Relaxed structures: NiZnGaBi

Films of NiZnGaBi with (11-20) faces were cut to different thicknesses. Each has the bulk's composition, and bare surfaces. The in-plane lattice was held at the bulk's, and all atoms relaxed.

The (11-20) surface of NiZnGaBi (P3m1), 4.1 Å film, relaxed in LDA (GPAW):
8
Lattice="4.9551 0 0 0 7.0289 0 0 0 15.032" pbc="T T F"
Bi 0.989 5.268 5.94
Ga 3.951 1.76 6.562
Ni 0.03 0 7.512
Zn 2.463 0.001 7.511
Ni 0.03 3.515 7.52
Zn 2.463 3.515 7.521
Ga 3.951 5.274 8.47
Bi 0.989 1.754 9.092

The (11-20) surface of NiZnGaBi (P3m1), 6.1 Å film, relaxed in LDA (GPAW):
12
Lattice="4.9551 0 0 0 7.0289 0 0 0 17.064" pbc="T T F"
Bi 0.731 5.871 6.143
Zn 2.582 3.807 6.562
Ni 4.944 3.476 6.733
Ga 3.975 1.316 6.867
Bi 1.31 2.152 8.532
Ga 4.149 4.693 8.532
Zn 2.375 6.521 8.532
Ni 4.864 6.898 8.532
Ga 3.975 1.316 10.197
Ni 4.944 3.476 10.331
Zn 2.582 3.807 10.502
Bi 0.731 5.871 10.921

The (11-20) surface of NiZnGaBi (P3m1), 8.1 Å film, relaxed in LDA (GPAW):
16
Lattice="4.9551 0 0 0 7.0289 0 0 0 19.0959" pbc="T T F"
Bi 0.618 5.872 6.073
Zn 2.544 3.993 6.687
Ni 4.888 3.558 6.854
Ga 3.882 1.494 7.066
Zn 2.517 6.54 7.973
Ni 4.918 6.873 8.479
Bi 1.313 2.198 8.6
Ga 4.095 4.617 8.788
Ga 4.095 1.102 10.308
Bi 1.313 5.712 10.495
Ni 4.918 3.359 10.617
Zn 2.517 3.025 11.123
Ga 3.882 5.008 12.03
Ni 4.888 0.044 12.242
Zn 2.544 0.479 12.408
Bi 0.618 2.358 13.022
